Relaxed structures: Ti2Sn

The outermost plane of Sn on both faces of a (10-10) film of Ti2Sn was replaced by Si, Ga or Pb. The film has 12 atoms in its cell. They relaxed, at the in-plane lattice that an earlier step gave it.

A (10-10) film of Ti2Sn, about 8 Å thick, relaxed in PBEsol (VASP):
12
Lattice="4.692 0 0 0 5.5637 0 0 0 19.7724" pbc="T T F"
Sn 0 4.173 6.327
Ti 0 1.391 6.564
Ti 2.346 0.062 7.884
Ti 2.346 2.72 7.884
Ti 0 4.173 9.116
Sn 0 1.391 9.236
Sn 2.346 4.173 10.536
Ti 2.346 1.391 10.656
Ti 0 2.844 11.888
Ti 0 5.502 11.888
Ti 2.346 4.173 13.208
Sn 2.346 1.391 13.446

A (10-10) film of Ti2Sn, about 8 Å thick, relaxed in vdW-DF3-opt2 (Quantum ESPRESSO):
12
Lattice="4.692 0 0 0 5.5637 0 0 0 19.7724" pbc="T T F"
Sn 0 4.173 6.295
Ti 0 1.391 6.549
Ti 2.346 0.06 7.874
Ti 2.346 2.721 7.874
Ti 0 4.173 9.104
Sn 0 1.391 9.232
Sn 2.346 4.173 10.54
Ti 2.346 1.391 10.669
Ti 0 2.842 11.899
Ti 0 5.503 11.899
Ti 2.346 4.173 13.223
Sn 2.346 1.391 13.478

A (10-10) film of Ti2Sn, about 8 Å thick, with Si for the outermost Sn, spin-polarized, relaxed in PBEsol (VASP):
12
Lattice="4.692 0 0 0 5.5637 0 0 0 20.1205" pbc="T T F"
Ti 0 1.391 6.732
Si 0 4.173 6.84
Ti 2.346 0.027 8.021
Ti 2.346 2.755 8.021
Ti 0 4.173 9.332
Sn 0 1.391 9.401
Sn 2.346 4.173 10.719
Ti 2.346 1.391 10.789
Ti 0 2.809 12.1
Ti 0 5.537 12.1
Si 2.346 1.391 13.28
Ti 2.346 4.173 13.389

A (10-10) film of Ti2Sn, about 8 Å thick, with Ga for the outermost Sn, spin-polarized, relaxed in PBEsol (VASP):
12
Lattice="4.692 0 0 0 5.5637 0 0 0 20.1205" pbc="T T F"
Ti 0 1.391 6.746
Ga 0 4.173 6.762
Ti 2.346 0.061 8.053
Ti 2.346 2.721 8.053
Ti 0 4.173 9.3
Sn 0 1.391 9.411
Sn 2.346 4.173 10.709
Ti 2.346 1.391 10.821
Ti 0 2.842 12.068
Ti 0 5.503 12.068
Ga 2.346 1.391 13.358
Ti 2.346 4.173 13.375

A (10-10) film of Ti2Sn, about 8 Å thick, with Pb for the outermost Sn, relaxed in PBEsol (VASP):
12
Lattice="4.692 0 0 0 5.5637 0 0 0 20.1205" pbc="T T F"
Pb 0 4.173 6.379
Ti 0 1.391 6.746
Ti 2.346 0.079 8.079
Ti 2.346 2.703 8.079
Ti 0 4.173 9.259
Sn 0 1.391 9.419
Sn 2.346 4.173 10.702
Ti 2.346 1.391 10.861
Ti 0 2.86 12.042
Ti 0 5.485 12.042
Ti 2.346 4.173 13.374
Pb 2.346 1.391 13.742

A (10-10) film of Ti2Sn, about 8 Å thick, with Pb for the outermost Sn, relaxed in vdW-DF3-opt2 (Quantum ESPRESSO):
12
Lattice="4.692 0 0 0 5.5637 0 0 0 20.1205" pbc="T T F"
Pb 0 4.173 6.349
Ti 0 1.391 6.73
Ti 2.346 0.075 8.067
Ti 2.346 2.706 8.067
Ti 0 4.173 9.251
Sn 0 1.391 9.413
Sn 2.346 4.173 10.707
Ti 2.346 1.391 10.87
Ti 0 2.857 12.053
Ti 0 5.488 12.053
Ti 2.346 4.173 13.391
Pb 2.346 1.391 13.771
